Relaxed structures: Ag2CdZn3Ga2S8

In Ag2CdZn3Ga2S8, one Zn atom in 6 (site 3 of 3) was replaced by B, Cu or Au. All runs used one cell of 32 atoms, in which the atoms and the lattice relaxed.

Ag2CdZn3Ga2S8 (P1), relaxed in PBEsol:
32
Lattice="6.3728 -6.6358 -0.0056 6.376 6.6544 0.0028 6.3699 -0.0132 7.8247" pbc="T T T"
S 2.509 0.066 0.001
S 8.883 0.075 0
S 8.866 -3.298 1.882
S 8.868 3.347 1.887
Cd 6.354 -3.326 1.988
Zn 3.155 -1.071 1.956
Zn 9.53 -1.062 1.955
Cd 6.356 3.32 1.993
S 5.477 -0.977 2.063
S 11.851 -0.968 2.061
S 8.615 -0.213 3.935
S 14.99 -0.204 3.933
Ag 9.523 -4.527 3.981
Ga 6.319 -0.088 3.975
Ga 12.693 -0.078 3.974
Ag 9.525 2.118 3.986
S 5.644 2.082 4.052
S 12.018 2.092 4.05
S 11.854 -1.182 5.784
S 11.856 5.463 5.788
Zn 12.715 -3.333 5.883
Zn 9.518 -1.124 5.888
Zn 15.892 -1.115 5.887
Zn 12.717 3.312 5.887
S 8.667 -3.297 5.987
S 8.668 3.348 5.991
S 11.804 -4.346 7.729
S 11.805 2.3 7.733
Ag 6.409 -0.015 7.784
Ag 12.783 -0.005 7.783
Ga 9.528 2.263 7.808
Ga 15.902 2.273 7.806

B substituting for Zn (site 3 of 3) in Ag2CdZn3Ga2S8 (P1), 1 in 6, relaxed in PBEsol:
32
Lattice="6.3425 -6.5883 0.0332 6.3291 6.5909 0.0089 6.3591 -0.0403 7.8024" pbc="T T T"
S 8.871 0.065 0.037
S 8.79 -3.299 1.914
Zn 3.202 -1.071 1.948
S 8.949 3.269 1.882
Cd 6.271 -3.262 2.017
Zn 9.494 -1.086 1.993
Cd 6.41 3.261 1.982
S 11.816 -0.981 2.067
S 5.503 -0.86 2.121
S 14.955 -0.179 3.938
Ag 9.598 -4.458 3.974
S 8.624 -0.252 3.996
Ga 12.664 -0.153 3.997
Ga 6.323 -0.052 4.103
S 11.898 2.002 4.079
Ag 9.406 2.117 4.09
S 5.722 2.25 4.279
S 11.915 -1.483 5.816
S 11.709 5.349 5.822
B 12.604 -3.318 5.88
Zn 9.53 -1.223 5.904
Zn 15.709 -1.164 5.883
Zn 12.609 3.218 5.908
S 8.6 -3.33 5.964
S 8.243 3.315 5.955
S 11.903 -4.177 7.479
Ag 12.75 -0.06 7.718
Ga 9.399 2.19 7.743
S 11.704 2.204 7.746
Ga 15.893 2.218 7.729
Ag 12.707 -6.554 7.768
S 8.84 -0.047 7.797

B substituting for Zn (site 3 of 3) in Ag2CdZn3Ga2S8 (P1), 1 in 6, relaxed in r2SCAN:
32
Lattice="6.4755 -6.6134 0.1074 6.4009 6.5575 0.064 6.5414 -0.0808 7.8902" pbc="T T T"
S 2.556 0.007 0.06
S 9.049 0.024 0.147
S 5.595 2.19 0.09
S 8.984 -3.343 1.917
Cd 6.475 -3.295 2.043
Zn 3.282 -1.08 1.99
S 9.149 3.202 2.022
Zn 9.67 -1.144 2.108
Cd 6.614 3.255 2.101
S 12.019 -1.047 2.213
S 5.605 -0.906 2.23
Ag 9.786 -4.478 3.994
S 8.732 -0.295 4.102
S 15.182 -0.273 4.113
Ga 12.899 -0.216 4.114
Ga 6.444 -0.114 4.195
S 12.18 1.944 4.219
S 5.804 2.169 4.323
Ag 9.666 2.072 4.374
S 12.068 -1.52 5.887
S 11.897 5.263 5.949
B 12.795 -3.357 5.975
Zn 9.669 -1.244 6.035
S 8.82 -3.387 6.088
Zn 15.974 -1.277 6.06
Zn 12.892 3.144 6.098
S 14.733 -3.301 6.166
S 12.103 -4.201 7.61
Ga 9.791 2.172 7.708
Ag 13.074 -0.226 7.83
Ag 6.589 0.028 7.802
Ga 16.181 2.148 7.92

B substituting for Zn (site 3 of 3) in Ag2CdZn3Ga2S8 (P1), 1 in 6, relaxed in HSE06:
32
Lattice="6.4629 -6.6438 0.0854 6.4144 6.6131 0.0422 6.5147 -0.0681 7.9375" pbc="T T T"
S 2.545 0.011 0.039
S 9.057 0.057 0.107
S 8.945 -3.339 1.926
Zn 3.274 -1.073 1.995
S 9.136 3.255 1.954
Cd 6.428 -3.307 2.07
Zn 9.658 -1.122 2.091
Cd 6.587 3.26 2.075
S 12.019 -1.051 2.214
S 5.608 -0.896 2.239
Ag 9.767 -4.491 4.016
S 8.729 -0.284 4.112
Ga 12.891 -0.205 4.116
S 15.177 -0.248 4.095
Ga 6.439 -0.088 4.209
S 12.158 1.958 4.209
Ag 9.615 2.109 4.263
S 5.83 2.21 4.359
S 12.101 -1.526 5.913
S 11.911 5.334 5.944
B 12.811 -3.365 6.004
S 8.801 -3.392 6.112
Zn 9.673 -1.241 6.055
Zn 15.972 -1.237 6.059
Zn 12.866 3.183 6.085
S 8.305 3.327 6.083
S 12.106 -4.201 7.631
Ga 9.689 2.193 7.814
Ag 13.031 -0.144 7.89
Ga 16.185 2.194 7.914
Ag 12.993 -6.638 7.962
S 12.034 2.183 7.978

Cu substituting for Zn (site 3 of 3) in Ag2CdZn3Ga2S8 (P1), 1 in 6, spin-polarized, relaxed in PBEsol:
32
Lattice="6.3796 -6.6095 0.0039 6.3774 6.6229 -0.0071 6.3737 -0.027 7.7896" pbc="T T T"
S 8.873 -3.297 1.879
Zn 9.531 -1.063 1.945
S 8.867 3.323 1.881
Cd 6.358 -3.332 1.961
Zn 3.158 -1.068 1.95
S 5.483 -0.975 2.045
S 11.857 -0.971 2.048
Cd 6.354 3.284 2.011
S 8.621 -0.21 3.919
S 15 -0.209 3.922
Ag 9.561 -4.516 3.965
Ga 6.324 -0.067 3.959
Ga 12.7 -0.099 3.977
Ag 9.538 2.12 3.987
S 12.024 2.075 4.028
S 5.65 2.095 4.087
S 11.866 -1.249 5.75
S 11.864 5.436 5.76
Cu 12.745 -3.325 5.868
Zn 15.905 -1.161 5.856
Zn 9.543 -1.132 5.857
Zn 12.734 3.293 5.862
S 8.673 -3.298 5.963
S 8.631 3.317 5.962
S 11.814 -4.314 7.651
Ag 12.767 -0.04 7.707
Ga 9.534 2.243 7.743
S 11.819 2.261 7.698
Ag 6.395 0.017 7.763
S 8.872 0.033 7.788
S 15.245 0.031 7.783
Ga 15.927 2.235 7.769

Cu substituting for Zn (site 3 of 3) in Ag2CdZn3Ga2S8 (P1), 1 in 6, spin-polarized, relaxed in r2SCAN:
32
Lattice="6.428 -6.6474 0.0276 6.431 6.6659 -0.0261 6.4276 -0.0498 7.8844" pbc="T T T"
S 2.555 0.069 0.006
S 8.966 0.073 0.003
S 8.947 -3.315 1.893
S 8.945 3.347 1.871
Cd 6.408 -3.349 1.998
Zn 3.187 -1.075 1.982
Zn 9.608 -1.067 1.975
Cd 6.412 3.297 2.02
S 5.523 -0.965 2.109
S 11.946 -0.983 2.097
Ag 9.634 -4.549 4.031
S 8.667 -0.25 3.976
S 15.099 -0.246 3.979
Ga 6.376 -0.088 4.03
Ga 12.8 -0.097 4.007
Ag 9.613 2.124 4.026
S 5.722 2.097 4.137
S 12.151 2.079 4.069
S 11.943 -1.257 5.764
S 11.952 5.448 5.789
Zn 9.605 -1.16 5.933
Zn 16.028 -1.175 5.934
Zn 12.834 3.295 5.928
Cu 12.849 -3.345 5.954
S 8.733 -3.335 6.085
S 8.715 3.319 6.066
S 11.888 -4.349 7.765
Ag 12.874 -0.088 7.785
Ga 9.622 2.232 7.839
S 11.904 2.266 7.778
Ag 6.467 -0.016 7.854
Ga 16.06 2.234 7.858

Cu substituting for Zn (site 3 of 3) in Ag2CdZn3Ga2S8 (P1), 1 in 6, spin-polarized, relaxed in HSE06:
32
Lattice="6.4486 -6.6904 0.0385 6.4575 6.7147 -0.0337 6.4531 -0.058 7.9311" pbc="T T T"
S 2.576 0.082 0.01
S 8.999 0.091 0.009
S 8.968 -3.331 1.902
S 8.978 3.372 1.871
Cd 6.426 -3.366 2.013
Zn 3.202 -1.083 1.996
Zn 9.64 -1.07 1.989
Cd 6.444 3.326 2.022
S 5.554 -0.975 2.143
S 11.996 -1 2.12
S 8.695 -0.248 4.008
S 15.154 -0.243 4.007
Ga 12.855 -0.09 4.017
Ag 9.655 2.135 4.034
Ag 9.638 -4.572 4.054
Ga 6.403 -0.102 4.067
S 12.208 2.089 4.077
S 5.74 2.105 4.154
S 11.993 -1.26 5.775
S 12.006 5.482 5.816
Cu 12.878 -3.381 5.982
Zn 9.634 -1.172 5.974
Zn 16.087 -1.174 5.979
Zn 12.878 3.306 5.962
S 8.771 -3.363 6.137
S 8.771 3.336 6.107
S 11.927 -4.403 7.827
Ag 12.916 -0.095 7.84
S 11.948 2.281 7.835
Ag 6.5 -0.043 7.911
Ga 9.662 2.243 7.893
Ga 16.114 2.246 7.903

Au substituting for Zn (site 3 of 3) in Ag2CdZn3Ga2S8 (P1), 1 in 6, relaxed in PBEsol:
32
Lattice="6.4314 -6.6437 0.0154 6.4273 6.6553 -0.02 6.4237 -0.0424 7.8063" pbc="T T T"
S 8.924 0.049 -0.001
S 2.508 0.073 0.025
Ga 9.591 2.268 -0.005
Cd 6.427 -3.342 1.947
S 8.946 -3.309 1.873
S 8.906 3.346 1.889
Zn 3.169 -1.081 1.97
Zn 9.609 -1.071 1.951
S 5.501 -1.005 2.044
Cd 6.4 3.299 2.025
S 11.938 -0.999 2.071
S 8.661 -0.215 3.916
S 15.099 -0.238 3.948
Ga 6.364 -0.096 3.948
Ag 9.677 2.069 3.904
Ag 9.558 -4.554 3.976
Ga 12.792 -0.08 3.972
S 5.603 2.04 4.021
S 12.16 2.104 4.012
S 11.87 -1.126 5.759
S 11.983 5.459 5.759
Au 12.968 -3.289 5.876
Zn 9.547 -1.129 5.878
Zn 16.075 -1.142 5.88
S 8.913 3.302 5.932
Zn 12.831 3.301 5.876
S 8.733 -3.323 5.995
Ag 12.871 -0.075 7.746
S 11.947 2.242 7.72
S 11.843 -4.429 7.751
Ag 6.456 -0.033 7.803
Ga 9.662 2.221 7.776

Au substituting for Zn (site 3 of 3) in Ag2CdZn3Ga2S8 (P1), 1 in 6, relaxed in r2SCAN:
32
Lattice="6.4873 -6.6758 0.0223 6.4793 6.6838 -0.0216 6.4808 -0.0491 7.9045" pbc="T T T"
S 2.553 0.076 0.035
S 9.021 0.057 0.008
Ga 9.677 2.283 0.004
S 9.023 -3.329 1.879
S 8.975 3.357 1.893
Cd 6.475 -3.368 1.972
Zn 3.195 -1.09 2.006
Zn 9.69 -1.078 1.981
Cd 6.449 3.314 2.044
S 5.54 -1.005 2.104
S 12.033 -0.998 2.12
Ag 9.767 2.059 3.941
Ag 9.641 -4.576 4.045
S 8.708 -0.258 3.972
S 15.202 -0.277 4.01
Ga 6.415 -0.108 4.006
Ga 12.895 -0.089 4.021
S 5.676 2.04 4.07
S 12.296 2.101 4.072
S 11.946 -1.137 5.799
S 12.075 5.477 5.81
Au 13.141 -3.271 5.895
Zn 16.209 -1.151 5.963
Zn 9.608 -1.148 5.961
S 9.024 3.294 6.037
Zn 12.931 3.307 5.959
S 8.794 -3.347 6.114
S 11.924 -4.405 7.843
Ag 12.981 -0.114 7.828
S 12.037 2.253 7.818
Ag 6.512 -0.008 7.893
Ga 9.754 2.216 7.89

Au substituting for Zn (site 3 of 3) in Ag2CdZn3Ga2S8 (P1), 1 in 6, relaxed in HSE06:
32
Lattice="6.5083 -6.7075 0.0319 6.4846 6.7004 -0.0345 6.4921 -0.0699 7.9636" pbc="T T T"
S 2.563 0.075 0.034
S 9.04 0.053 0.007
Ga 9.701 2.278 0.003
S 9.041 -3.362 1.894
S 8.99 3.35 1.891
Cd 6.493 -3.385 2.019
Zn 3.206 -1.099 2.019
Zn 9.711 -1.1 1.99
Cd 6.464 3.316 2.03
S 5.57 -1.01 2.129
S 12.07 -1.03 2.137
S 8.732 -0.278 4.005
S 15.235 -0.302 4.035
Ga 6.44 -0.121 4.044
Ga 12.929 -0.109 4.035
Ag 9.771 2.066 3.972
Ag 9.671 -4.608 4.08
S 5.71 2.044 4.078
S 12.318 2.08 4.094
S 11.992 -1.167 5.823
S 12.095 5.477 5.831
Au 13.111 -3.324 5.95
Zn 9.632 -1.176 6.008
Zn 16.23 -1.196 6.006
Zn 12.956 3.29 5.996
S 9.003 3.273 6.088
S 8.83 -3.391 6.175
S 11.959 -4.435 7.939
Ag 12.987 -0.131 7.882
Ga 9.753 2.203 7.94
S 12.045 2.237 7.87
Ag 13.021 -6.732 7.978
